BaCr7O12 (Im-3)

The starting structure is that of SrMn7O12 (Im-3), with Mn replaced by Cr, and Sr replaced by Ba.

Method
VASP relaxed the atoms and the lattice in PBE+U, with PBE PAW potentials (O, Cr_pv, Ba_sv_GW), a 520 eV cutoff, Gaussian smearing of 0.05 eV, U = 3.7 eV on Cr d and 4×4×4 k-points along the computed cell's own vectors. r2SCAN was run once at that geometry, with no U, from the same starting spins. Its potential for Cr has the 3p shell in the core. The spins are collinear and spin–orbit coupling is left out, so no moment has an orbital part. An atom's moment is the part within a sphere round it, so the atoms' moments needn't add up to the cell's. In a test, such moments on V to Ni lay typically 0.2 to 0.4 μB from measured ordered moments. In a test, a search of spin orders like the one below ended with antiparallel spins for three in four known antiferromagnets, and with parallel ones for seven in eight ferromagnets.

Computing times, on virtual CPUs of a shared Intel Xeon server
Method | k-points | Work | Runs | Total CPU time
PBE+U (VASP) | 4×4×4 | 1 cell of 20 atoms, relaxed | 5 | 1.9 h
r2SCAN (VASP) | 4×4×4 | 1 cell of 20 atoms, fixed geometry | 1 | 12 min
A total includes any relaxation, mostly from another method's geometry, and further runs for band edges, spin states, other properties or references, whose cells and meshes can differ.

A machine-learned potential finds that the relaxed structure, once disturbed, distorts and gains about 17 meV per atom or more. In a metal, r2SCAN tends to overstate moments. The PBE+U formation energy is against the pure elements, each relaxed by the same method but with no U on Cr. It includes the fitted corrections of Wang et al. (2021) that the Materials Project uses: −0.687 eV for each O and −1.999 eV for each Cr. In a test on known compounds, such values lay typically 0.05 eV per atom from measured enthalpies, and over 0.18 in one case of ten. It doesn't show whether the crystal is stable against other compounds.

Structure
The crystal is cubic (Im-3). Its 20-atom cell in fractional coordinates:
a, b, c = 6.537, 6.537, 6.537 Å; α, β, γ = 109.47°, 109.47°, 109.47°
O 0.3161 0.1292 0.8132
O 0.6839 0.8708 0.1868
O 0.3161 0.5029 0.1868
O 0.6839 0.4971 0.8132
O 0.8132 0.3161 0.1292
O 0.1868 0.6839 0.8708
O 0.1868 0.3161 0.5029
O 0.8132 0.6839 0.4971
O 0.1292 0.8132 0.3161
O 0.8708 0.1868 0.6839
O 0.5029 0.1868 0.3161
O 0.4971 0.8132 0.6839
Cr 0.5 0 0
Cr 0 0 0.5
Cr 0 0.5 0
Cr 0.5 0.5 0.5
Cr 0.5 0.5 0
Cr 0 0.5 0.5
Cr 0.5 0 0.5
Ba 0 0 0

Spin moments in μB, in the same order of atoms:
PBE+U: −0.10 −0.10 −0.10 −0.10 −0.10 −0.10 −0.10 −0.10 −0.10 −0.10 −0.10 −0.10 2.86 2.86 2.86 2.86 3.05 3.05 3.05 0.00
r2SCAN: −0.06 −0.06 −0.06 −0.06 −0.06 −0.06 −0.06 −0.06 −0.06 −0.06 −0.06 −0.06 2.78 2.78 2.78 2.78 3.01 3.01 3.01 0.00

Results
Property | Method and value
Net spin moment of the 20-atom cell | PBE+U gives 20.00 μB, r2SCAN gives 20.00 μB
Formation energy | PBE+U gives −2.256 eV/atom
Volume | PBE+U gives 10.75 Å³ per atom

In PBE+U the state given has parallel spins, and no gap or one of under 0.1 eV. Its spins started with sizes of 4 μB on Cr. The crystal was first relaxed from a start with parallel spins, and two other patterns of signs were then tried at that geometry. The first state is the one given. The nearest other had antiparallel spins that don't cancel, with a net moment of 2.00 μB for this cell, and lay 44 meV per atom of Cr above it. An order that wasn't tried may lie lower. The relaxation kept the symmetry of the atoms and their starting spins. Any distortions of under 0.02 Å were then averaged out.